Relaxed structures: PtPb4

Films of PtPb4 with (100) faces were cut to different thicknesses. Each has the bulk's composition, and bare surfaces. The in-plane lattice was held at the bulk's, and all atoms relaxed.

PtPb4 (P4/nbm), relaxed in PBEsol (Quantum ESPRESSO):
{"group": "P4/nbm", "origin": 2, "cell": {"a": 6.669, "c": 5.985}, "sites": [["Pb", "8m", 0.0773, 0.5773, 0.7468], ["Pt", "2a", 0.25, 0.25, 0]]}

The (100) surface of PtPb4 (P4/nbm), 6.7 Å film, relaxed in PBEsol (Quantum ESPRESSO):
10
Lattice="6.6685 0 0 0 5.9839 0 0 0 18.6487" pbc="T T F"
Pb 1.668 1.091 7.183
Pb 5.001 4.893 7.183
Pb 5.001 1.936 8.177
Pb 1.667 4.048 8.177
Pt 0 0 9.324
Pt 3.334 0 9.325
Pb 1.667 1.936 10.472
Pb 5.002 4.048 10.472
Pb 5.002 1.091 11.466
Pb 1.667 4.893 11.466

The (100) surface of PtPb4 (P4/nbm), 10.0 Å film, relaxed in PBEsol (Quantum ESPRESSO):
15
Lattice="6.6685 0 0 0 5.9839 0 0 0 21.9893" pbc="T T F"
Pb 2.05 0.977 6.471
Pb 4.619 5.007 6.471
Pt 0 0 7.961
Pb 4.369 1.498 8.668
Pb 2.299 4.486 8.668
Pb 1.251 1.581 9.876
Pb 5.417 4.403 9.876
Pt 3.334 0 10.995
Pb 5.417 1.581 12.113
Pb 1.251 4.403 12.113
Pb 2.299 1.498 13.322
Pb 4.369 4.486 13.322
Pt 0 0 14.028
Pb 4.619 0.977 15.518
Pb 2.05 5.007 15.518

The (100) surface of PtPb4 (P4/nbm), 13.4 Å film, relaxed in PBEsol (Quantum ESPRESSO):
20
Lattice="6.6685 0 0 0 5.9839 0 0 0 25.3298" pbc="T T F"
Pb 2.03 1.017 6.527
Pb 4.638 4.967 6.527
Pt 0 0 8.014
Pb 4.384 1.509 8.682
Pb 2.284 4.474 8.682
Pb 1.283 1.615 9.889
Pb 5.385 4.369 9.889
Pt 3.334 0 11.035
Pb 5.532 1.498 12.102
Pb 1.137 4.486 12.102
Pb 2.198 1.498 13.228
Pb 4.471 4.486 13.228
Pt 0 0 14.295
Pb 4.618 1.615 15.441
Pb 2.051 4.369 15.441
Pb 1.05 1.509 16.648
Pb 5.619 4.474 16.648
Pt 3.334 0 17.316
Pb 5.364 1.017 18.803
Pb 1.304 4.967 18.803
